Relaxed structures: LaBiAl2O6

In LaBiAl2O6, every La atom was replaced by Sc or Y. Each began in the structure of LaBiAl2O6, and the atoms and the lattice relaxed within its symmetry.

ScBiAl2O6 (P-3m1), unstable to distortion according to a learned potential, relaxed in r2SCAN (VASP):
{"group": "P-3m1", "cell": {"a": 3.339, "c": 11.931}, "sites": [["Al", "2d", "1/3", "2/3", 0.2332], ["Bi", "1b", 0, 0, 0.5], ["O", "2c", 0, 0, 0.2326], ["O", "2d", "1/3", "2/3", 0.0804], ["O", "2d", "1/3", "2/3", 0.3891], ["Sc", "1a", 0, 0, 0]]}

ScBiAl2O6 (P-3m1), unstable to distortion according to a learned potential, relaxed in PBE (Quantum ESPRESSO):
{"group": "P-3m1", "cell": {"a": 3.368, "c": 12.03}, "sites": [["Al", "2d", "1/3", "2/3", 0.2327], ["Bi", "1b", 0, 0, 0.5], ["O", "2c", 0, 0, 0.2319], ["O", "2d", "1/3", "2/3", 0.0795], ["O", "2d", "1/3", "2/3", 0.3893], ["Sc", "1a", 0, 0, 0]]}

YBiAl2O6 (P-3m1), unstable to distortion according to a learned potential, relaxed in PBE (Quantum ESPRESSO):
{"group": "P-3m1", "cell": {"a": 3.504, "c": 11.838}, "sites": [["Al", "2d", "1/3", "2/3", 0.2402], ["Bi", "1b", 0, 0, 0.5], ["O", "2c", 0, 0, 0.239], ["O", "2d", "1/3", "2/3", 0.0869], ["O", "2d", "1/3", "2/3", 0.396], ["Y", "1a", 0, 0, 0]]}

YBiAl2O6 (P-3m1), held on the lattice of LaBiAl2O6, relaxed in r2SCAN (VASP):
{"group": "P-3m1", "cell": {"a": 3.62, "c": 11.608}, "sites": [["Al", "2d", "1/3", "2/3", 0.2409], ["Bi", "1b", 0, 0, 0.5], ["O", "2c", 0, 0, 0.2394], ["O", "2d", "1/3", "2/3", 0.0862], ["O", "2d", "1/3", "2/3", 0.3984], ["Y", "1a", 0, 0, 0]]}

YBiAl2O6 (P-3m1), held on the lattice of LaBiAl2O6, relaxed in PBE (Quantum ESPRESSO):
{"group": "P-3m1", "cell": {"a": 3.661, "c": 11.66}, "sites": [["Al", "2d", "1/3", "2/3", 0.2404], ["Bi", "1b", 0, 0, 0.5], ["O", "2c", 0, 0, 0.2386], ["O", "2d", "1/3", "2/3", 0.0851], ["O", "2d", "1/3", "2/3", 0.3987], ["Y", "1a", 0, 0, 0]]}
